Relaxed structures: MgZr2TiBi2

Biaxial strain was applied to MgZr2TiBi2 in the (001) plane. Positive strain is tensile. Indices refer to the conventional cell of the ordered crystal (Immm). On the tetragonal axes of the simpler crystal in which Mg and Ti aren't told apart, (001) is of the type {001}. The atoms and the rest of the lattice relaxed, so that the only stress is the imposed one.

MgZr2TiBi2 (Immm), -1% biaxial strain in the (001) plane, relaxed in PBE (VASP):
{"group": "Immm", "cell": {"a": 4.128, "b": 4.402, "c": 15.026}, "sites": [["Bi", "4i", 0, 0, 0.1408], ["Mg", "2b", 0, 0.5, 0.5], ["Ti", "2d", 0, 0.5, 0], ["Zr", "4i", 0, 0, 0.3404]]}

MgZr2TiBi2 (Immm), +1% biaxial strain in the (001) plane, relaxed in PBE (VASP):
{"group": "Immm", "cell": {"a": 4.211, "b": 4.491, "c": 14.825}, "sites": [["Bi", "4i", 0, 0, 0.1421], ["Mg", "2b", 0, 0.5, 0.5], ["Ti", "2d", 0, 0.5, 0], ["Zr", "4i", 0, 0, 0.3447]]}

MgZr2TiBi2 (Immm), +2% biaxial strain in the (001) plane, relaxed in PBE (VASP):
{"group": "Immm", "cell": {"a": 4.253, "b": 4.535, "c": 14.726}, "sites": [["Bi", "4i", 0, 0, 0.1426], ["Mg", "2b", 0, 0.5, 0.5], ["Ti", "2d", 0, 0.5, 0], ["Zr", "4i", 0, 0, 0.3466]]}

MgZr2TiBi2 (Immm), +2% biaxial strain in the (001) plane, other dimensions held, relaxed in PBE (VASP):
{"group": "Immm", "cell": {"a": 4.253, "b": 4.535, "c": 14.924}, "sites": [["Bi", "4i", 0, 0, 0.1426], ["Mg", "2b", 0, 0.5, 0.5], ["Ti", "2d", 0, 0.5, 0], ["Zr", "4i", 0, 0, 0.3459]]}
